Relaxed structures: NbVO5

One point defect at a time was put into NbVO5: V vacancy; Cu interstitial. The perfect cell has 28 atoms. Its lattice was held, and the atoms relaxed.

A neutral V vacancy in NbVO5 (Cc), 28-atom cell, spin-polarized, relaxed in PBEsol:
27
Lattice="6.1653 2.3874 -0.0419 -1.338 4.7747 5.3253 -1.338 -4.7747 5.3253" pbc="T T T"
O 0.002 -0.057 1.966
O 3.017 2.845 1.995
O 0.817 2.237 2.433
O 4.047 -0.204 2.602
O 1.938 -0.38 3.361
Nb 0.641 1.018 3.799
O 5.002 2.809 3.939
V 3.304 3.49 3.926
V 3.544 -1.245 4.118
O 2.562 -2.633 4.567
O 2.407 2.127 4.555
O 0.017 -1.976 5.087
O -0.079 2.536 5.078
O 3.497 4.473 5.196
O 3.537 -0.177 5.388
O 1.098 0.435 5.856
O 0.81 5 5.968
Nb 0.051 -0.993 6.62
V 2.79 1.209 6.595
O 4.354 1.962 6.624
Nb -0.018 3.336 6.754
O 1.826 2.644 7.226
O 2.811 0.231 7.899
O -0.768 2.062 7.882
O 0.373 -0.253 8.607
O -2.348 0.538 9.411
Nb -0.412 1.157 9.69

A neutral Cu interstitial in NbVO5 (Cc), 28-atom cell, spin-polarized, relaxed in PBEsol:
29
Lattice="6.1653 2.3874 -0.0419 -1.338 4.7747 5.3253 -1.338 -4.7747 5.3253" pbc="T T T"
V 4.082 1.224 1.329
O 5.796 1.844 1.304
O 3.258 2.64 1.942
O 0.803 2.024 2.47
O 4.199 0.28 2.691
O 1.831 -0.435 3.362
V 3.377 -1.363 4.024
O -0.928 0.517 4.05
V 3.526 3.684 3.994
Nb 0.892 1.182 4.078
Cu 4.588 1.115 4.41
O 2.556 -2.741 4.643
O 2.621 2.056 4.651
O 0.114 -2.125 5.153
O 0.125 2.666 5.186
O 3.543 -0.346 5.334
O 3.513 4.533 5.375
O 1.113 5.13 6.016
O 1.164 0.332 6.059
V 2.723 1.235 6.734
O 4.477 1.79 6.673
Nb 0.045 3.613 6.731
Nb 0.113 -1.173 6.774
O 1.921 2.644 7.336
O -0.57 2.065 7.841
O 2.815 0.239 8.079
O 0.418 -0.431 8.69
O 3.772 2.846 9.276
Nb -0.634 1.065 9.37
